Relaxed structures: Si3Ge5

In Si3Ge5, a fraction x of the Si atoms was replaced by C. Every composition used one cell of 8 atoms with 3 of these sites, and the atoms and the lattice relaxed.

Si3Ge5 (P-43m), relaxed in PBE (GPAW):
{"group": "P-43m", "cell": {"a": 5.649}, "sites": [["Ge", "1a", 0, 0, 0], ["Ge", "4e", 0.2531, 0.2531, 0.2531], ["Si", "3c", 0, 0.5, 0.5]]}

Si2Ge5C (P-42m), relaxed in PBE (GPAW):
{"group": "P-42m", "cell": {"a": 5.417, "c": 5.394}, "sites": [["C", "1b", 0.5, 0.5, 0.5], ["Ge", "1c", 0, 0, 0.5], ["Ge", "4n", 0.2747, 0.2747, 0.7307], ["Si", "2e", 0, 0.5, 0]]}

Si2Ge5C (P-42m), relaxed in PBEsol (VASP):
{"group": "P-42m", "cell": {"a": 5.343, "c": 5.321}, "sites": [["C", "1b", 0.5, 0.5, 0.5], ["Ge", "1c", 0, 0, 0.5], ["Ge", "4n", 0.2751, 0.2751, 0.7302], ["Si", "2e", 0, 0.5, 0]]}

Si2Ge5C (P-42m), relaxed in r2SCAN (GPAW):
{"group": "P-42m", "cell": {"a": 5.358, "c": 5.34}, "sites": [["C", "1b", 0.5, 0.5, 0.5], ["Ge", "1c", 0, 0, 0.5], ["Ge", "4n", 0.2739, 0.2739, 0.7308], ["Si", "2e", 0, 0.5, 0]]}

SiGe5C2 (P-42m), relaxed in PBE (GPAW):
{"group": "P-42m", "cell": {"a": 5.125, "c": 5.246}, "sites": [["C", "2e", 0, 0.5, 0], ["Ge", "1b", 0.5, 0.5, 0.5], ["Ge", "4n", 0.2475, 0.2475, 0.7915], ["Si", "1c", 0, 0, 0.5]]}

SiGe5C2 (P-42m), relaxed in PBEsol (VASP):
{"group": "P-42m", "cell": {"a": 5.053, "c": 5.181}, "sites": [["C", "2e", 0, 0.5, 0], ["Ge", "1b", 0.5, 0.5, 0.5], ["Ge", "4n", 0.2475, 0.2475, 0.7924], ["Si", "1c", 0, 0, 0.5]]}
